Relaxed structures: In2GaScN4

Biaxial strain was applied to In2GaScN4 in the (100) plane. Positive strain is tensile. The atoms and the rest of the lattice relaxed, so that the only stress is the imposed one.

In2GaScN4 (I-4), +0.8% biaxial strain in the (100) plane, relaxed in PBEsol (VASP):
{"group": "C2", "cell": {"a": 6.806, "b": 9.752, "c": 4.767, "beta": 134.44}, "sites": [["Ga", "2a", 0, 0.9999, 0], ["In", "2a", 0, 0.5002, 0], ["In", "2b", 0, 0.2499, 0.5], ["N", "4c", 0.2255, 0.8796, 0.9871], ["N", "4c", 0.2382, 0.1204, 0.4624], ["Sc", "2b", 0, 0.7501, 0.5]]}

In2GaScN4 (I-4), +1.6% biaxial strain in the (100) plane, relaxed in PBEsol (VASP):
{"group": "C2", "cell": {"a": 6.794, "b": 9.83, "c": 4.712, "beta": 133.87}, "sites": [["Ga", "2a", 0, 0.9998, 0], ["In", "2a", 0, 0.5003, 0], ["In", "2b", 0, 0.2498, 0.5], ["N", "4c", 0.226, 0.8796, 0.9874], ["N", "4c", 0.2382, 0.1204, 0.4615], ["Sc", "2b", 0, 0.7501, 0.5]]}

In2GaScN4 (I-4), +2.4% biaxial strain in the (100) plane, relaxed in PBEsol (VASP):
{"group": "C2", "cell": {"a": 6.782, "b": 9.907, "c": 4.655, "beta": 133.29}, "sites": [["Ga", "2a", 0, 0.9996, 0], ["In", "2a", 0, 0.5005, 0], ["In", "2b", 0, 0.2497, 0.5], ["N", "4c", 0.2265, 0.8796, 0.9878], ["N", "4c", 0.2382, 0.1204, 0.4607], ["Sc", "2b", 0, 0.7502, 0.5]]}

In2GaScN4 (I-4), +2.4% biaxial strain in the (100) plane, other dimensions held, relaxed in PBEsol (VASP):
{"group": "C2", "cell": {"a": 6.9, "b": 9.907, "c": 4.821, "beta": 134.32}, "sites": [["Ga", "2a", 0, 0.9999, 0], ["In", "2a", 0, 0.5001, 0], ["In", "2b", 0, 0.2499, 0.5], ["N", "4c", 0.2253, 0.8794, 0.9866], ["N", "4c", 0.2385, 0.1206, 0.4624], ["Sc", "2b", 0, 0.7501, 0.5]]}
